Relaxed structures: In3Ga2As4Sb

Films of In3Ga2As4Sb with (100) faces were cut to different thicknesses. Each has the bulk's composition, and bare surfaces. Indices refer to the conventional cell of the ordered crystal (Imm2). On the tetragonal axes of the simpler crystal in which Ga and In aren't told apart, (100) is of the type {100}. The in-plane lattice was held at the bulk's, and all atoms relaxed.

In3Ga2As4Sb (Imm2), relaxed in PBE (SIESTA):
{"group": "Imm2", "cell": {"a": 4.336, "b": 4.35, "c": 30.725}, "sites": [["As", "2b", 0, 0.5, 0.0042], ["As", "2b", 0, 0.5, 0.4015], ["As", "2b", 0, 0.5, 0.593], ["As", "2b", 0, 0.5, 0.7987], ["Ga", "2a", 0, 0, 0.0484], ["Ga", "2a", 0, 0, 0.2539], ["In", "2a", 0, 0, 0.4526], ["In", "2a", 0, 0, 0.6444], ["In", "2a", 0, 0, 0.8502], ["Sb", "2b", 0, 0.5, 0.203]]}

The (100) surface of In3Ga2As4Sb (Imm2), 4.2 Å film, relaxed in PBEsol (Quantum ESPRESSO):
20
Lattice="30.0514 0 0 0 4.2557 0 0 0 15.1202" pbc="T T F"
Sb 21.461 2.128 6.045
As 9.043 2.128 6.102
As 3.262 2.128 6.195
As 27.084 2.128 6.231
As 15.419 2.128 6.571
In 10.142 0 7.154
In 28.265 0 7.169
In 4.307 0 7.289
Ga 22.429 0 7.262
Ga 16.358 0 7.495
Ga 1.332 2.128 7.626
In 19.333 2.128 7.831
Ga 7.403 2.128 7.859
In 13.239 2.128 7.951
In 25.168 2.128 7.966
As 0.393 0 8.549
As 12.059 0 8.889
As 18.288 0 8.925
As 24.069 0 9.018
Sb 6.435 0 9.075

The (100) surface of In3Ga2As4Sb (Imm2), 4.2 Å film, relaxed in PBE (SIESTA):
20
Lattice="30.7267 0 0 0 4.3495 0 0 0 15.1202" pbc="T T F"
As 3.233 2.175 6.134
Sb 21.867 2.175 6.069
As 27.789 2.175 6.145
As 9.319 2.175 6.163
As 15.753 2.175 6.446
In 4.336 0 7.221
In 10.444 0 7.228
In 28.96 0 7.152
Ga 22.914 0 7.254
Ga 16.7 0 7.424
Ga 1.337 2.175 7.696
Ga 7.551 2.175 7.867
In 19.699 2.175 7.899
In 25.807 2.175 7.892
In 13.597 2.175 7.968
As 0.389 0 8.674
As 12.426 0 8.975
As 18.597 0 8.986
As 24.683 0 8.957
Sb 6.504 0 9.051

The (100) surface of In3Ga2As4Sb (Imm2), 6.4 Å film, relaxed in PBEsol (Quantum ESPRESSO):
30
Lattice="30.0514 0 0 0 4.2557 0 0 0 17.2404" pbc="T T F"
Sb 21.118 2.128 6.092
As 26.961 2.128 6.211
As 2.667 2.128 6.339
As 8.957 2.128 6.338
As 15.235 2.128 6.265
In 4.083 0 6.866
In 10.359 0 6.895
Ga 16.362 0 6.945
Ga 22.389 0 6.934
In 28.318 0 6.868
As 0.249 0 8.62
Sb 6.311 0 8.62
As 12.36 0 8.62
As 18.164 0 8.62
As 24.167 0 8.62
Ga 1.654 2.128 8.62
Ga 7.939 2.128 8.62
In 13.96 2.128 8.62
In 19.776 2.128 8.62
In 25.78 2.128 8.62
In 10.359 0 10.346
Ga 16.362 0 10.295
Ga 22.389 0 10.306
In 4.083 0 10.374
In 28.318 0 10.372
As 2.667 2.128 10.901
As 8.957 2.128 10.902
As 15.235 2.128 10.976
As 26.961 2.128 11.03
Sb 21.118 2.128 11.148

The (100) surface of In3Ga2As4Sb (Imm2), 6.4 Å film, relaxed in PBE (SIESTA):
30
Lattice="30.7267 0 0 0 4.3495 0 0 0 17.2404" pbc="T T F"
Sb 21.592 2.175 6.044
As 15.561 2.175 6.216
As 27.57 2.175 6.161
As 2.736 2.175 6.29
As 9.159 2.175 6.29
In 4.191 0 6.804
In 10.596 0 6.837
In 28.965 0 6.811
Ga 16.725 0 6.897
Ga 22.903 0 6.884
As 0.25 0 8.62
Sb 6.449 0 8.62
As 12.625 0 8.62
As 18.558 0 8.62
As 24.711 0 8.62
Ga 1.695 2.175 8.62
Ga 8.111 2.175 8.62
In 14.258 2.175 8.62
In 20.209 2.175 8.62
In 26.357 2.175 8.62
Ga 16.725 0 10.344
In 4.191 0 10.437
In 10.596 0 10.403
Ga 22.903 0 10.356
In 28.965 0 10.43
As 2.736 2.175 10.95
As 9.159 2.175 10.951
As 15.561 2.175 11.024
As 27.57 2.175 11.08
Sb 21.592 2.175 11.197

The (100) surface of In3Ga2As4Sb (Imm2), 8.5 Å film, relaxed in PBEsol (Quantum ESPRESSO):
40
Lattice="30.0514 0 0 0 4.2557 0 0 0 19.3606" pbc="T T F"
As 9.015 2.128 5.887
As 2.407 2.128 6.213
As 15.51 2.128 6.185
Sb 21.29 2.128 6.444
As 26.798 2.128 6.521
In 3.818 0 6.737
In 10.309 0 6.665
Ga 16.48 0 7.084
In 28.136 0 7.237
Ga 22.415 0 7.489
Ga 7.75 2.128 7.998
Sb 6.191 0 8.181
As 12.294 0 8.343
In 13.857 2.128 8.256
Ga 1.507 2.128 8.503
As 0.177 0 8.787
In 19.676 2.128 8.772
As 18.1 0 8.907
In 25.654 2.128 8.903
As 24.105 0 9.242
As 9.079 2.128 10.119
In 10.628 0 10.457
As 3.075 2.128 10.454
In 4.65 0 10.588
As 15.203 2.128 10.573
Ga 16.532 0 10.857
As 27.32 2.128 11.017
In 28.883 0 11.105
Sb 21.217 2.128 11.18
Ga 22.776 0 11.363
Ga 7.39 2.128 11.871
In 13.11 2.128 12.124
Ga 1.454 2.128 12.277
In 18.844 2.128 12.624
In 25.335 2.128 12.696
As 11.772 0 12.84
Sb 6.264 0 12.917
As 17.433 0 13.147
As 0.484 0 13.176
As 24.04 0 13.474

The (100) surface of In3Ga2As4Sb (Imm2), 8.5 Å film, relaxed in PBE (SIESTA):
40
Lattice="30.7267 0 0 0 4.3495 0 0 0 19.3606" pbc="T T F"
As 9.214 2.175 5.839
As 2.486 2.175 6.13
As 15.823 2.175 6.129
Sb 21.752 2.175 6.352
As 27.412 2.175 6.419
In 3.936 0 6.645
In 10.551 0 6.606
Ga 16.837 0 7.026
In 28.786 0 7.132
Ga 22.924 0 7.396
Ga 7.924 2.175 7.997
Sb 6.33 0 8.179
In 14.154 2.175 8.255
As 12.558 0 8.351
Ga 1.55 2.175 8.464
As 0.179 0 8.746
In 20.109 2.175 8.731
In 26.229 2.175 8.843
As 18.5 0 8.886
As 24.649 0 9.19
As 9.286 2.175 10.171
In 10.866 0 10.517
As 3.136 2.175 10.475
In 4.746 0 10.629
As 15.542 2.175 10.615
Ga 16.914 0 10.896
As 27.921 2.175 11.009
In 29.517 0 11.106
Sb 21.693 2.175 11.181
Ga 23.287 0 11.364
Ga 7.561 2.175 11.965
In 13.423 2.175 12.229
Ga 1.473 2.175 12.334
In 19.3 2.175 12.716
In 25.915 2.175 12.755
As 12.049 0 12.941
Sb 6.389 0 13.009
As 0.46 0 13.232
As 17.85 0 13.23
As 24.577 0 13.522
